Relaxed structures: Hf3ZrO8

In Hf3ZrO8, one Hf atom in 6 (site 2 of 2) was replaced by Si, V or Ta. All runs used one cell of 24 atoms, in which the atoms and the lattice relaxed.

V substituting for Hf (site 2 of 2) in Hf3ZrO8 (Pmm2), 1 in 6, spin-polarized, relaxed in PBE (VASP):
{"group": "Amm2", "cell": {"a": 7.245, "b": 7.078, "c": 10.53}, "sites": [["Hf", "2a", 0, 0, 0.4951], ["Hf", "8f", 0.2518, 0.2498, 0.2522], ["O", "4c", 0.2135, 0, 0.655], ["O", "4c", 0.2286, 0, 0.9084], ["O", "4c", 0.2576, 0, 0.4036], ["O", "4c", 0.2867, 0, 0.1598], ["O", "4d", 0, 0.2183, 0.3344], ["O", "4d", 0, 0.2224, 0.0801], ["O", "4e", 0.5, 0.2256, 0.8529], ["O", "4e", 0.5, 0.233, 0.6057], ["V", "2a", 0, 0, 0.9897], ["Zr", "2b", 0.5, 0, 0.0097], ["Zr", "2b", 0.5, 0, 0.4972]]}
